Relaxed structures: FePt3Ni2

One point defect at a time was put into FePt3Ni2: Ni-on-Fe antisite; Ni vacancy (site 2 of 3); Ni-on-Pt antisite (next to 2 Fe, 6 Ni and 4 Pt). The perfect cell has 36 atoms. Its lattice was held, and the atoms relaxed.

FePt3Ni2 (Cmmm), spin-polarized, relaxed in r2SCAN:
{"group": "Cmmm", "cell": {"a": 3.853, "b": 11.584, "c": 7.205}, "sites": [["Fe", "4i", 0, 0.3413, 0], ["Ni", "2a", 0, 0, 0], ["Ni", "2d", 0, 0, 0.5], ["Ni", "4j", 0, 0.3281, 0.5], ["Pt", "4l", 0, 0.5, 0.2561], ["Pt", "8n", 0, 0.1669, 0.2462]]}

FePt3Ni2 (Cmmm), spin-polarized, relaxed in PBEsol:
{"group": "Cmmm", "cell": {"a": 3.801, "b": 11.402, "c": 7.228}, "sites": [["Fe", "4i", 0, 0.3389, 0], ["Ni", "2a", 0, 0, 0], ["Ni", "2d", 0, 0, 0.5], ["Ni", "4j", 0, 0.3294, 0.5], ["Pt", "4l", 0, 0.5, 0.2548], ["Pt", "8n", 0, 0.1669, 0.2468]]}

A neutral Ni-on-Fe antisite in FePt3Ni2 (Cmmm), 36-atom cell, spin-polarized, relaxed in r2SCAN:
36
Lattice="-5.7793 -5.7922 0 5.7793 -5.7922 0 -3.8529 0 7.2047" pbc="T T T"
Fe -0.009 -7.631 0.015
Ni -1.917 -5.8 0.003
Ni 1.926 -5.773 0
Fe -3.853 -3.952 0
Fe 3.803 -3.901 0.002
Ni 1.926 -1.95 0
Pt -1.924 -3.866 1.747
Pt -0.004 -9.659 1.769
Pt -1.926 -7.726 1.831
Pt 1.933 -7.718 1.76
Pt -3.857 -5.805 1.817
Pt -0.003 -5.789 1.835
Pt 3.852 -5.795 1.831
Pt 1.926 -3.854 1.833
Pt 0.002 -1.926 1.762
Ni -1.923 -9.627 3.628
Ni -3.876 -7.77 3.618
Ni 0 -7.77 3.602
Ni -5.779 -5.789 3.602
Ni -1.93 -5.771 3.603
Ni 1.93 -5.771 3.602
Ni -3.857 -3.835 3.577
Ni 0 -3.803 3.602
Ni -1.903 -1.977 3.586
Pt -5.782 -7.718 5.443
Pt -1.933 -7.718 5.445
Pt -7.701 -5.805 5.388
Pt -3.852 -5.795 5.373
Pt 0.003 -5.789 5.37
Pt -5.775 -3.866 5.436
Pt -1.926 -3.854 5.372
Pt -3.853 -1.934 5.374
Pt -3.855 -9.658 5.458
Fe 0.009 -7.631 7.19
Ni 1.917 -5.8 7.202
Fe -3.803 -3.901 7.203

A neutral Ni-on-Fe antisite in FePt3Ni2 (Cmmm), 36-atom cell, spin-polarized, relaxed in PBEsol:
36
Lattice="-5.702 -5.7009 0 5.702 -5.7009 0 -3.8013 0 7.2277" pbc="T T T"
Fe -0.003 -7.534 0.004
Ni -1.881 -5.694 0.005
Ni 1.901 -5.696 0
Fe -3.801 -3.867 0
Fe 0.036 -3.83 0.001
Ni 1.901 -1.929 0
Pt -0.005 -9.499 1.774
Pt -1.903 -7.602 1.807
Pt 1.902 -7.605 1.782
Pt -3.803 -5.709 1.815
Pt 0.001 -5.701 1.84
Pt 3.803 -5.7 1.83
Pt -1.898 -3.798 1.774
Pt 1.903 -3.799 1.816
Pt 0.002 -1.899 1.782
Ni -1.893 -9.479 3.632
Ni -3.817 -7.635 3.626
Ni 0 -7.648 3.614
Ni -5.702 -5.695 3.614
Ni -1.909 -5.688 3.615
Ni 1.909 -5.688 3.613
Ni -3.809 -3.778 3.595
Ni 0 -3.754 3.614
Ni -1.885 -1.935 3.602
Pt -5.704 -7.599 5.446
Pt -1.902 -7.605 5.446
Pt -7.601 -5.709 5.413
Pt -3.803 -5.7 5.398
Pt -0.001 -5.7 5.388
Pt -1.903 -3.799 5.412
Pt -3.799 -1.901 5.42
Pt -3.804 -9.499 5.454
Pt -5.697 -3.798 5.453
Fe 0.003 -7.534 7.223
Ni 1.881 -5.694 7.223
Fe -0.036 -3.83 7.226

A neutral Ni vacancy (site 2 of 3) in FePt3Ni2 (Cmmm), 36-atom cell, spin-polarized, relaxed in r2SCAN:
{"group": "C2/m", "cell": {"a": 11.559, "b": 11.584, "c": 8.17, "beta": 118.14}, "sites": [["Fe", "4g", 0, 0.1584, 0], ["Fe", "8j", 0.1663, 0.341, 0.9989], ["Ni", "2b", 0, 0.5, 0], ["Ni", "4h", 0, 0.3234, 0.5], ["Ni", "4i", 0.1665, 0, 0.9998], ["Ni", "4i", 0.1715, 0.5, 0.4997], ["Ni", "8j", 0.1649, 0.1699, 0.5005], ["Pt", "4i", 0.0797, 0.5, 0.7392], ["Pt", "4i", 0.0848, 0, 0.2566], ["Pt", "4i", 0.2483, 0, 0.7466], ["Pt", "8j", 0.0821, 0.3331, 0.2468], ["Pt", "8j", 0.0846, 0.1662, 0.7532], ["Pt", "8j", 0.2492, 0.1666, 0.2478]]}

A neutral Ni vacancy (site 2 of 3) in FePt3Ni2 (Cmmm), 36-atom cell, spin-polarized, relaxed in PBEsol:
{"group": "C2/m", "cell": {"a": 11.404, "b": 11.402, "c": 8.166, "beta": 117.74}, "sites": [["Fe", "4g", 0, 0.1601, 0], ["Fe", "8j", 0.1666, 0.3373, 0.9996], ["Ni", "2b", 0, 0.5, 0], ["Ni", "4h", 0, 0.3282, 0.5], ["Ni", "4i", 0.1659, 0, 0.998], ["Ni", "4i", 0.1682, 0.5, 0.4992], ["Ni", "8j", 0.1674, 0.1704, 0.5005], ["Pt", "4i", 0.0817, 0.5, 0.7451], ["Pt", "4i", 0.0847, 0, 0.2581], ["Pt", "4i", 0.2474, 0, 0.7449], ["Pt", "8j", 0.0824, 0.3325, 0.2475], ["Pt", "8j", 0.083, 0.1653, 0.7486], ["Pt", "8j", 0.2491, 0.1668, 0.2475]]}

A neutral Ni-on-Pt antisite (next to 2 Fe, 6 Ni and 4 Pt) in FePt3Ni2 (Cmmm), 36-atom cell, spin-polarized, relaxed in r2SCAN:
36
Lattice="-5.7793 -5.7922 0 5.7793 -5.7922 0 -3.8529 0 7.2047" pbc="T T T"
Fe -3.853 -7.589 0.019
Fe 0 -7.647 0.015
Fe 3.854 -7.634 0.005
Ni -1.964 -5.792 0.011
Ni 1.93 -5.792 0.016
Fe -3.853 -3.995 0.019
Fe 3.854 -3.951 0.005
Fe 0 -3.938 0.015
Pt 0.035 -9.693 1.77
Pt -1.964 -7.69 1.773
Pt 1.928 -7.733 1.794
Ni -3.859 -5.792 1.796
Pt -1.964 -3.894 1.773
Pt 1.928 -3.851 1.794
Pt 0.035 -1.891 1.77
Pt -0.013 -5.792 1.852
Pt 3.867 -5.792 1.859
Ni -1.915 -9.573 3.595
Ni -0.015 -7.785 3.594
Ni -3.85 -7.717 3.588
Ni -5.708 -5.792 3.585
Ni -1.979 -5.792 3.59
Ni 1.915 -5.792 3.592
Ni -3.85 -3.868 3.588
Ni -0.015 -3.799 3.594
Ni -1.915 -2.011 3.595
Pt -7.703 -5.792 5.34
Pt -3.851 -9.652 5.427
Pt -5.779 -7.724 5.426
Pt -1.927 -7.732 5.433
Pt -3.855 -5.792 5.38
Pt -0.002 -5.792 5.368
Pt -5.779 -3.86 5.426
Pt -1.927 -3.853 5.433
Pt -3.851 -1.932 5.427
Ni -9.602 -5.792 7.201

A neutral Ni-on-Pt antisite (next to 2 Fe, 6 Ni and 4 Pt) in FePt3Ni2 (Cmmm), 36-atom cell, spin-polarized, relaxed in PBEsol:
36
Lattice="-5.702 -5.7009 0 5.702 -5.7009 0 -3.8013 0 7.2277" pbc="T T T"
Fe -3.802 -7.489 0.02
Fe -0.008 -7.548 0.012
Fe 3.81 -7.542 0.006
Ni -5.673 -5.701 0.001
Ni -1.934 -5.701 0.012
Ni 1.904 -5.701 0.012
Fe -3.802 -3.913 0.02
Fe -0.008 -3.853 0.012
Fe 3.81 -3.86 0.006
Pt 0.033 -9.533 1.785
Pt -1.934 -7.571 1.787
Pt 1.901 -7.613 1.787
Ni -3.801 -5.701 1.813
Pt -0.01 -5.701 1.845
Pt 3.811 -5.701 1.847
Pt -1.934 -3.831 1.787
Pt 1.901 -3.788 1.787
Pt 0.033 -1.869 1.785
Ni -1.896 -9.443 3.606
Ni -0.006 -7.655 3.608
Ni -3.801 -7.6 3.599
Ni -5.652 -5.701 3.594
Ni -1.946 -5.701 3.601
Ni 1.896 -5.701 3.606
Ni -3.801 -3.802 3.599
Ni -0.006 -3.746 3.608
Ni -1.896 -1.959 3.606
Pt -3.801 -9.495 5.437
Pt -5.702 -7.602 5.443
Pt -7.6 -5.701 5.367
Pt -3.801 -5.701 5.406
Pt -0.004 -5.701 5.383
Pt -5.702 -3.8 5.443
Pt -3.801 -1.906 5.437
Pt -1.901 -7.607 5.452
Pt -1.901 -3.795 5.452
